Orthorhombic Mn2Ni10Al3Ga from first principles

Mn2Ni10Al3Ga was derived from MnNi5Ga2 (I4/mmm) by replacing 75% of the Ga by Al in an ordered pattern.

We optimised the atoms and lattice with plane-wave PBEsol in VASP, keeping the symmetry. We then ran r2SCAN (VASP) on the result. For comparison we relaxed it with the machine-learned potential MACE-MPA-0.

Computing times, on virtual CPUs of a shared Intel Xeon server
Method | k-points | One run
PBEsol (VASP) | 6×6×6 | not given
r2SCAN (VASP) | 6×6×6 | not given
MACE-MPA-0 | n/a | under 1 s on 1 CPU
PBEsol+DMFT (w2dynamics) | 6×8×8 | 20 min on 16 CPUs
One run is the wall time to compute the 16-atom cell from scratch, at fixed geometry with those k-points, plus any analysis of its bands, orbitals and charges, which differs between methods. DMFT's k-points and times are for primitive cells, which can have fewer atoms, and one run covers its bands and all the iterations of its loop.

The formation energy's elemental references include antiferromagnetic fcc Mn. Bulk Mn2Ni10Al3Ga was computed with parallel spins. At its relaxed geometry under PBEsol, one antiparallel start ends about 110 meV per magnetic atom higher, and no other order was tried.

The crystal is orthorhombic (Amm2). Its primitive cell in POSCAR format:
Mn2Ni10Al3Ga
1.0
-3.7326 3.7326 0
-3.7334 -3.7334 0
1.8667 1.8667 6.4828
Mn Ni Al Ga
2 10 3 1
Direct
0 0.0005 0.0011
0.5 0.4997 0.9994
0 0.4993 0.9985
0.5 0.0006 0.0012
0.7511 0.3763 0.2537
0.2489 0.8774 0.2537
0.7499 0.1229 0.7462
0.2501 0.6234 0.7462
0.7511 0.8774 0.2537
0.2489 0.3763 0.2537
0.7499 0.6234 0.7462
0.2501 0.1229 0.7462
0 0.2514 0.5027
0.5 0.2487 0.4975
0 0.749 0.498
0.5 0.7508 0.5017

At 0 K, MACE-MPA-0 finds no imaginary vibration in a supercell of 64 atoms.

Property | PBEsol | MACE-MPA-0 | r2SCAN
Formation energy (eV/atom) | −0.329 | −0.333 | n/a
Spin moment per atom (μB) | 0.50 | n/a | 0.60
Volume per atom (Å³) | 11.29 | 11.84 | n/a
Bulk modulus (GPa) | n/a | 160 | n/a

It has no band gap in PBEsol, and the states at the Fermi level are mainly Ni d. Dynamical mean-field theory (PBEsol+DMFT in w2dynamics; U = 6 eV and J = 0.76 eV on Mn d; U = 8.5 eV and J = 0.93 eV on Ni d) describes the paramagnet at 600 K. Such results depend on U and J. The paramagnet is a metal whose carriers scatter off the localised d electrons of Mn, so no mass enhancement is given. It has unscreened d moments of up to 3.5 μB.